Relaxed structures: Ag2CdSiS2Se2

In Ag2CdSiS2Se2, every Cd atom was replaced by Zn, Hg or Pb. Each began in the structure of Ag2CdSiS2Se2, and the atoms and the lattice relaxed within its symmetry.

Ag2CdSiS2Se2 (Fmm2), relaxed in LDA (SIESTA):
{"group": "Fmm2", "cell": {"a": 7.796, "b": 8.104, "c": 11.536}, "sites": [["Ag", "8b", 0.25, 0.25, 0.0036], ["Cd", "4a", 0, 0, 0.2334], ["S", "8d", 0.2203, 0, 0.6207], ["Se", "8c", 0, 0.2252, 0.8543], ["Si", "4a", 0, 0, 0.7339]]}

Ag2HgSiS2Se2 (Fmm2), relaxed in HSE06 (our DFT code):
{"group": "Fmm2", "cell": {"a": 8.007, "b": 8.172, "c": 11.89}, "sites": [["Ag", "8b", 0.25, 0.25, 0.4991], ["Hg", "4a", 0, 0, 0.2444], ["S", "8d", 0.2166, 0, 0.6249], ["Se", "8c", 0, 0.2174, 0.8514], ["Si", "4a", 0, 0, 0.7293]]}

Ag2PbSiS2Se2 (Fmm2), relaxed in PBEsol (our DFT code):
{"group": "Fmm2", "cell": {"a": 7.986, "b": 9.137, "c": 10.524}, "sites": [["Ag", "8b", 0.25, 0.25, 0.0046], ["Pb", "4a", 0, 0, 0.8165], ["S", "8c", 0, 0.1931, 0.3687], ["Se", "8d", 0.2318, 0, 0.1274], ["Si", "4a", 0, 0, 0.2576]]}

Ag2PbSiS2Se2 (Fmm2), relaxed in r2SCAN (our DFT code):
{"group": "Fmm2", "cell": {"a": 7.891, "b": 9.219, "c": 10.926}, "sites": [["Ag", "8b", 0.25, 0.25, 0.0085], ["Pb", "4a", 0, 0, 0.8116], ["S", "8c", 0, 0.1908, 0.3645], ["Se", "8d", 0.2322, 0, 0.1299], ["Si", "4a", 0, 0, 0.2581]]}

Ag2PbSiS2Se2 (Fmm2), relaxed in LDA (SIESTA):
{"group": "Fmm2", "cell": {"a": 7.97, "b": 9.146, "c": 10.376}, "sites": [["Ag", "8b", 0.25, 0.25, 0.0036], ["Pb", "4a", 0, 0, 0.8197], ["S", "8c", 0, 0.194, 0.3692], ["Se", "8d", 0.2339, 0, 0.1264], ["Si", "4a", 0, 0, 0.2576]]}

Ag2ZnSiS2Se2 (Fmm2), held on the lattice of Ag2CdSiS2Se2, relaxed in HSE06 (our DFT code):
{"group": "Fmm2", "cell": {"a": 7.961, "b": 8.17, "c": 11.892}, "sites": [["Ag", "8b", 0.25, 0.25, 0.4993], ["S", "8d", 0.226, 0, 0.6318], ["Se", "8c", 0, 0.2313, 0.846], ["Si", "4a", 0, 0, 0.7337], ["Zn", "4a", 0, 0, 0.2368]]}

Ag2ZnSiS2Se2 (Fmm2), held on the lattice of Ag2CdSiS2Se2, relaxed in PBEsol (our DFT code):
{"group": "Fmm2", "cell": {"a": 7.893, "b": 8.12, "c": 11.574}, "sites": [["Ag", "8b", 0.25, 0.25, 0.0009], ["S", "8d", 0.2295, 0, 0.6279], ["Se", "8c", 0, 0.2345, 0.849], ["Si", "4a", 0, 0, 0.7338], ["Zn", "4a", 0, 0, 0.2352]]}

Ag2ZnSiS2Se2 (Fmm2), held on the lattice of Ag2CdSiS2Se2, relaxed in r2SCAN (our DFT code):
{"group": "Fmm2", "cell": {"a": 7.944, "b": 8.165, "c": 11.809}, "sites": [["Ag", "8b", 0.25, 0.25, 0.5], ["S", "8d", 0.2274, 0, 0.6309], ["Se", "8c", 0, 0.2328, 0.8464], ["Si", "4a", 0, 0, 0.7337], ["Zn", "4a", 0, 0, 0.2362]]}
